Crystal record: PdBrCl (R-3m)

PdBrCl was modelled from NiBr2 (R-3m) by replacing Ni by Pd, then making a 2 + 2 superlattice of Br and Cl (0001) planes.

Structure relaxed by rev-vdW-DF2 in the program Quantum ESPRESSO.

Computing times, on virtual CPUs of a shared server
Method | k-points | Work | Runs | Total CPU time
rev-vdW-DF2 (Quantum ESPRESSO) | 10×10×2 to 11×11×11 | 6 cells of 3 to 12 atoms, relaxed | 38 | 8.5 h
This crystal was computed as one of a series. A total includes any relaxation, mostly from another method's geometry, and further runs for band edges, spin states, other properties or references, whose cells and meshes can differ.

A machine-learned potential finds that this structure, once disturbed, distorts and gains at least 122 meV per atom. The formation energy's elemental references include the Br2 molecule.

data_PdBrCl
_symmetry_space_group_name_H-M 'R-3m'
_symmetry_Int_Tables_number 166
_cell_length_a 3.752
_cell_length_b 3.752
_cell_length_c 33.09
_cell_angle_alpha 90
_cell_angle_beta 90
_cell_angle_gamma 120
loop_
_atom_site_label
_atom_site_fract_x
_atom_site_fract_y
_atom_site_fract_z
Pd1 0 0 0
Pd2 0 0 0.5
Cl1 0 0 0.1268
Br1 0 0 0.3788

Method | Formation energy (eV/atom) | Volume per atom (Å³)
rev-vdW-DF2 | −0.367 | 22.42

It has no band gap in rev-vdW-DF2.